SnAlInGeO6 (R3)

This crystal was built from CdIn2GeO6 (R3; itself made from BiAlO3 by substitution) by replacing Cd by Sn, then replacing 50% of the In by Al in an ordered pattern.

How was it computed?
We optimised the atoms and lattice with plane-wave PBEsol in VASP, keeping the symmetry. We then ran the hybrid PBE0@PBE (GPAW) on the result. For comparison we relaxed it with the machine-learned potential SevenNet-0.

Computing times, on virtual CPUs of a shared server
Method | k-points | One run
PBEsol (VASP) | 6×6×6 | not given
LAK (VASP) | 6×6×6 | not given
PBE0@PBE (GPAW) | 3×3×3 | 3.9 min on 2 CPUs
SevenNet-0 | n/a | under 1 s on 1 CPU
One run is the wall time to compute the 10-atom cell from scratch, at fixed geometry with those k-points, plus any analysis of its bands, orbitals and charges, which differs between methods.

In PBEsol, the valence edge lies off the points of symmetry and was only roughly located, which at times puts the hole mass 10% or more off.

Where are the atoms?
The crystal is trigonal (R3). Its primitive cell in extended XYZ format, in Å:
10
Lattice="2.5803 1.4897 5.0332 -2.5803 1.4897 5.0332 0 -2.9795 5.0332" pbc="T T T"
O 0.937 1.583 6.587
O -0.455 1.432 9.499
O 0.902 -1.603 6.587
O -1.013 -1.11 9.499
O 1.467 -0.322 9.499
O -1.84 0.02 6.587
Ge 0 0 10.73
Sn 0 0 3.744
Al 0 0 0.452
In 0 0 7.679

What is known of its stability?
At 0 K, SevenNet-0 finds no imaginary vibration in a supercell of 80 atoms. Its PBEsol energy of mixing from SnIn2GeO6 and SnAl2GeO6 in the R3 structure is −22 meV/atom.

What does the calculation predict?
Property | Method and value
Band gap (eV) | PBEsol gives 1.37, PBE0@PBE gives 3.12
Formation energy (eV/atom) | PBEsol gives −1.865, SevenNet-0 gives −1.780
Volume per atom (Å³) | PBEsol gives 11.61, SevenNet-0 gives 11.98
Bulk modulus (GPa) | SevenNet-0 gives 127
Harmonic-mean electron mass (m_e) | PBEsol gives 0.989
Harmonic-mean hole mass (m_e) | PBEsol gives 1.49

In PBEsol the gap is indirect; the valence edge is mainly O p and Sn s.